Relaxed structures: ScAlO3

In ScAlO3, one Sc atom in 8 was replaced by Rh or Ba. All runs used one cell of 40 atoms, in which the atoms and the lattice relaxed.

ScAlO3 (Pnma), relaxed in HISS:
{"group": "Pnma", "cell": {"a": 5.2, "b": 7.175, "c": 4.911}, "sites": [["Al", "4a", 0, 0, 0], ["O", "4c", 0.0451, 0.75, 0.1206], ["O", "8d", 0.1949, 0.5618, 0.6918], ["Sc", "4c", 0.07, 0.25, 0.4783]]}

Ba substituting for Sc in ScAlO3 (Pnma), 1 in 8, spin-polarized, relaxed in HSE06:
40
Lattice="-5.2653 0 -5.0318 5.2388 0 -5.0034 0 -7.2869 0" pbc="T T T"
O 0.222 -1.822 -9.422
O -1.214 -6.946 -8.704
O -1.214 -3.984 -8.704
Ba 0.145 -5.465 -7.522
Sc -0.359 -1.822 -7.389
O -2.828 -5.465 -6.947
O 2.513 -5.465 -6.934
O 1.051 -3.153 -6.498
O 1.051 -0.49 -6.498
O -1.548 -3.2 -6.054
O -1.548 -0.443 -6.054
O 3.65 -3.155 -6
O 3.65 -0.488 -6
O -0.279 -5.465 -5.187
Sc -3 -1.822 -5.096
Sc 2.282 -1.822 -5.124
Sc -2.345 -5.465 -4.92
Sc 2.948 -5.465 -4.943
Al -0.018 -3.601 -4.937
Al -0.018 -0.042 -4.937
O 0.236 -1.822 -4.391
O -3.573 -6.949 -4.15
O -3.573 -3.981 -4.15
O 1.575 -6.837 -4.02
O 1.575 -4.093 -4.02
O -1.009 -6.955 -3.387
O -1.009 -3.976 -3.387
O -2.413 -1.822 -3.116
O 2.847 -1.822 -3.097
Sc 0.321 -5.465 -2.718
Al -2.622 -3.612 -2.523
Al 2.564 -3.601 -2.507
Al -2.622 -0.031 -2.523
Al 2.564 -0.043 -2.507
Sc -0.396 -1.822 -2.411
O 1.039 -3.157 -1.544
O 1.039 -0.487 -1.544
O -0.205 -5.465 -0.621
Al 0.023 -3.625 -0.074
Al 0.023 -0.018 -0.074

Ba substituting for Sc in ScAlO3 (Pnma), 1 in 8, spin-polarized, relaxed in PBEsol:
40
Lattice="-5.2706 0 -5.0313 5.2356 0 -4.9942 0 -7.2992 0" pbc="T T T"
O 0.216 -1.825 -9.412
O -1.226 -6.96 -8.703
O -1.226 -3.989 -8.703
Ba 0.128 -5.474 -7.486
Sc -0.368 -1.825 -7.393
O -2.83 -5.474 -6.936
O 2.513 -5.474 -6.917
O 1.044 -3.153 -6.492
O 1.044 -0.497 -6.492
O -1.551 -3.202 -6.046
O 3.648 -3.15 -6.005
O 3.648 -0.5 -6.005
O -1.551 -0.448 -6.046
O -0.288 -5.474 -5.169
Sc -3.008 -1.825 -5.112
Sc 2.285 -1.825 -5.117
Sc -2.366 -5.474 -4.914
Sc 2.957 -5.474 -4.915
Al -0.022 -3.594 -4.929
Al -0.022 -0.055 -4.929
O 0.243 -1.825 -4.369
O -3.581 -6.953 -4.149
O -3.581 -3.996 -4.149
O 1.569 -6.842 -4.019
O 1.569 -4.107 -4.019
O -1.01 -6.958 -3.384
O -1.01 -3.991 -3.384
O -2.415 -1.825 -3.135
O 2.842 -1.825 -3.093
Sc 0.328 -5.474 -2.714
Al -2.63 -3.617 -2.526
Al 2.573 -3.61 -2.512
Al -2.63 -0.032 -2.526
Al 2.573 -0.04 -2.512
Sc -0.399 -1.825 -2.393
O 1.04 -3.161 -1.543
O 1.04 -0.489 -1.543
O -0.205 -5.474 -0.633
Al 0.016 -3.634 -0.067
Al 0.016 -0.015 -0.067

Ba substituting for Sc in ScAlO3 (Pnma), 1 in 8, spin-polarized, relaxed in r2SCAN:
40
Lattice="-5.2798 0 -5.0447 5.2419 0 -5.0044 0 -7.3046 0" pbc="T T T"
O 0.21 -1.826 -9.445
O -1.231 -6.98 -8.726
O -1.231 -3.977 -8.726
Ba 0.122 -5.478 -7.509
Sc -0.368 -1.826 -7.41
O -2.834 -5.478 -6.969
O 2.524 -5.478 -6.939
O 1.049 -3.161 -6.502
O 1.049 -0.491 -6.502
O -1.554 -3.214 -6.064
O -1.554 -0.438 -6.064
O 3.655 -3.159 -6.018
O 3.655 -0.493 -6.018
O -0.287 -5.478 -5.177
Sc -3.01 -1.826 -5.113
Sc 2.285 -1.826 -5.127
Sc -2.373 -5.478 -4.935
Sc 2.956 -5.478 -4.932
Al -0.024 -3.601 -4.94
Al -0.024 -0.051 -4.94
O 0.229 -1.826 -4.394
O -3.587 -6.967 -4.156
O -3.587 -3.99 -4.156
O 1.567 -6.856 -4.026
O 1.567 -4.101 -4.026
O -1.015 -6.972 -3.394
O -1.015 -3.985 -3.394
O -2.424 -1.826 -3.128
O 2.837 -1.826 -3.092
Sc 0.323 -5.478 -2.716
Al -2.63 -3.62 -2.531
Al 2.571 -3.609 -2.518
Al -2.63 -0.032 -2.531
Al 2.571 -0.043 -2.518
Sc -0.397 -1.826 -2.405
O 1.043 -3.172 -1.544
O 1.043 -0.48 -1.544
O -0.199 -5.478 -0.619
Al 0.017 -3.633 -0.07
Al 0.017 -0.019 -0.07

Ba substituting for Sc in ScAlO3 (Pnma), 1 in 8, spin-polarized, relaxed in HISS:
40
Lattice="-5.2539 0 -5.0199 5.228 0 -4.9922 0 -7.2491 0" pbc="T T T"
O 0.22 -1.812 -9.406
O -1.207 -6.912 -8.68
O -1.207 -3.962 -8.68
Ba 0.138 -5.437 -7.507
Sc -0.358 -1.812 -7.372
O -2.824 -5.437 -6.934
O 2.507 -5.437 -6.928
O 1.05 -3.139 -6.482
O 1.05 -0.485 -6.482
O -1.545 -3.188 -6.04
O 3.642 -3.147 -5.98
O 3.642 -0.478 -5.98
O -1.545 -0.436 -6.04
O -0.275 -5.437 -5.172
Sc -2.992 -1.812 -5.076
Sc 2.272 -1.812 -5.11
Sc -2.334 -5.437 -4.907
Sc 2.942 -5.437 -4.949
Al -0.015 -3.584 -4.926
Al -0.015 -0.04 -4.926
O 0.234 -1.812 -4.385
O -3.567 -6.917 -4.142
O -3.567 -3.956 -4.142
O 1.576 -6.807 -4.013
O 1.576 -4.067 -4.013
O -1.007 -6.924 -3.38
O -1.007 -3.95 -3.38
O -2.411 -1.812 -3.099
O 2.844 -1.812 -3.087
Sc 0.322 -5.437 -2.71
Al -2.617 -3.598 -2.514
Al 2.554 -3.582 -2.499
Al -2.617 -0.026 -2.514
Al 2.554 -0.043 -2.499
Sc -0.402 -1.812 -2.409
O 1.035 -3.144 -1.544
O 1.035 -0.481 -1.544
O -0.201 -5.437 -0.613
Al 0.027 -3.606 -0.078
Al 0.027 -0.019 -0.078
